Relaxed structures: HfTi3Zn4

One point defect at a time was put into HfTi3Zn4: Hf-on-Ti antisite (site 1 of 2); Hf vacancy. The perfect cell has 32 atoms. Its lattice was held, and the atoms relaxed.

HfTi3Zn4 (P4/mmm), relaxed in r2SCAN (VASP):
{"group": "P4/mmm", "cell": {"a": 3.16, "c": 12.672}, "sites": [["Hf", "1a", 0, 0, 0], ["Ti", "1b", 0, 0, 0.5], ["Ti", "2g", 0, 0, 0.2583], ["Zn", "2h", 0.5, 0.5, 0.1381], ["Zn", "2h", 0.5, 0.5, 0.379]]}

HfTi3Zn4 (P4/mmm), relaxed in PBEsol (VASP):
{"group": "P4/mmm", "cell": {"a": 3.132, "c": 12.622}, "sites": [["Hf", "1a", 0, 0, 0], ["Ti", "1b", 0, 0, 0.5], ["Ti", "2g", 0, 0, 0.2586], ["Zn", "2h", 0.5, 0.5, 0.1389], ["Zn", "2h", 0.5, 0.5, 0.3792]]}

A neutral Hf-on-Ti antisite (site 1 of 2) in HfTi3Zn4 (P4/mmm), 32-atom cell, relaxed in r2SCAN (VASP):
{"group": "I4/mmm", "cell": {"a": 6.321, "c": 25.345}, "sites": [["Hf", "2a", 0, 0, 0], ["Hf", "4d", 0, 0.5, 0.25], ["Hf", "4e", 0, 0, 0.2505], ["Ti", "2b", 0, 0, 0.5], ["Ti", "4c", 0, 0.5, 0], ["Ti", "4e", 0, 0, 0.1209], ["Ti", "4e", 0, 0, 0.3762], ["Ti", "8g", 0, 0.5, 0.1216], ["Zn", "16m", 0.2436, 0.2436, 0.4378], ["Zn", "16m", 0.2475, 0.2475, 0.1815]]}

A neutral Hf-on-Ti antisite (site 1 of 2) in HfTi3Zn4 (P4/mmm), 32-atom cell, relaxed in PBEsol (VASP):
{"group": "I4/mmm", "cell": {"a": 6.264, "c": 25.244}, "sites": [["Hf", "2a", 0, 0, 0], ["Hf", "4d", 0, 0.5, 0.25], ["Hf", "4e", 0, 0, 0.251], ["Ti", "2b", 0, 0, 0.5], ["Ti", "4c", 0, 0.5, 0], ["Ti", "4e", 0, 0, 0.1201], ["Ti", "4e", 0, 0, 0.3757], ["Ti", "8g", 0, 0.5, 0.1214], ["Zn", "16m", 0.2425, 0.2425, 0.4378], ["Zn", "16m", 0.2459, 0.2459, 0.1811]]}

A neutral Hf vacancy in HfTi3Zn4 (P4/mmm), 32-atom cell, spin-polarized, relaxed in PBEsol (VASP) (doubtful: the result may have an error that comes from the set-up or the analysis):
{"group": "I4/mmm", "cell": {"a": 6.264, "c": 25.244}, "sites": [["Hf", "2b", 0, 0, 0.5], ["Hf", "4c", 0, 0.5, 0], ["Ti", "4d", 0, 0.5, 0.25], ["Ti", "4e", 0, 0, 0.1324], ["Ti", "4e", 0, 0, 0.2465], ["Ti", "4e", 0, 0, 0.3797], ["Ti", "8g", 0, 0.5, 0.1259], ["Zn", "16m", 0.2263, 0.2263, 0.0648], ["Zn", "16m", 0.2383, 0.2383, 0.312]]}
